Relaxed structures: Hf3ZrS8

One point defect at a time was put into Hf3ZrS8: S vacancy (site 1 of 4); S vacancy (site 2 of 4); H interstitial. The perfect cell has 36 atoms. Its lattice was held, and the atoms relaxed.

Hf3ZrS8 (P-3m1), relaxed in PBE+D3(BJ) (VASP):
{"group": "P-3m1", "cell": {"a": 3.608, "c": 22.989}, "sites": [["Hf", "1a", 0, 0, 0], ["Hf", "2c", 0, 0, 0.2502], ["S", "2d", "1/3", "2/3", 0.0631], ["S", "2d", "1/3", "2/3", 0.3132], ["S", "2d", "1/3", "2/3", 0.5641], ["S", "2d", "1/3", "2/3", 0.8129], ["Zr", "1b", 0, 0, 0.5]]}

A neutral S vacancy (site 1 of 4) in Hf3ZrS8 (P-3m1), 36-atom cell, relaxed in PBE+D3(BJ) (VASP):
{"group": "P31m", "cell": {"a": 6.249, "c": 22.989}, "sites": [["Hf", "3c", 0, 0.6146, 0.996], ["Hf", "3c", 0, 0.6664, 0.7501], ["Hf", "3c", 0, 0.6666, 0.2504], ["S", "1a", 0, 0, 0.3131], ["S", "1a", 0, 0, 0.5644], ["S", "1a", 0, 0, 0.8132], ["S", "2b", "1/3", "2/3", 0.065], ["S", "2b", "1/3", "2/3", 0.3131], ["S", "2b", "1/3", "2/3", 0.5644], ["S", "2b", "1/3", "2/3", 0.8137], ["S", "3c", 0, 0.2987, 0.9379], ["S", "3c", 0, 0.3328, 0.1867], ["S", "3c", 0, 0.3333, 0.6873], ["S", "3c", 0, 0.3333, 0.436], ["Zr", "3c", 0, 0.6667, 0.5002]]}

A neutral S vacancy (site 2 of 4) in Hf3ZrS8 (P-3m1), 36-atom cell, spin-polarized, relaxed in PBE+D3(BJ) (VASP):
{"group": "P31m", "cell": {"a": 6.249, "c": 22.989}, "sites": [["Hf", "3c", 0, 0.3333, 0.7495], ["Hf", "3c", 0, 0.3334, 0], ["Hf", "3c", 0, 0.3853, 0.2544], ["S", "1a", 0, 0, 0.4353], ["S", "1a", 0, 0, 0.6865], ["S", "1a", 0, 0, 0.9372], ["S", "2b", "1/3", "2/3", 0.1853], ["S", "2b", "1/3", "2/3", 0.4347], ["S", "2b", "1/3", "2/3", 0.6865], ["S", "2b", "1/3", "2/3", 0.9371], ["S", "3c", 0, 0.6667, 0.8127], ["S", "3c", 0, 0.6667, 0.5635], ["S", "3c", 0, 0.6672, 0.0636], ["S", "3c", 0, 0.7014, 0.3123], ["Zr", "3c", 0, 0.3337, 0.4995]]}

A neutral H interstitial in Hf3ZrS8 (P-3m1), 36-atom cell, spin-polarized, relaxed in PBE+D3(BJ) (VASP):
{"group": "P31m", "cell": {"a": 6.249, "c": 22.989}, "sites": [["H", "1a", 0, 0, 0.869], ["Hf", "3c", 0, 0.6502, 0.7469], ["Hf", "3c", 0, "2/3", 0.0015], ["Hf", "3c", 0, "2/3", 0.2505], ["S", "1a", 0, 0, 0.0642], ["S", "1a", 0, 0, 0.3135], ["S", "1a", 0, 0, 0.5636], ["S", "1a", 0, 0, 0.8097], ["S", "2b", "1/3", "2/3", 0.0642], ["S", "2b", "1/3", "2/3", 0.3135], ["S", "2b", "1/3", "2/3", 0.5638], ["S", "2b", "1/3", "2/3", 0.8121], ["S", "3c", 0, 0.3251, 0.685], ["S", "3c", 0, 0.3333, 0.1874], ["S", "3c", 0, 0.3334, 0.4354], ["S", "3c", 0, 0.3336, 0.9376], ["Zr", "3c", 0, 0.6667, 0.4994]]}
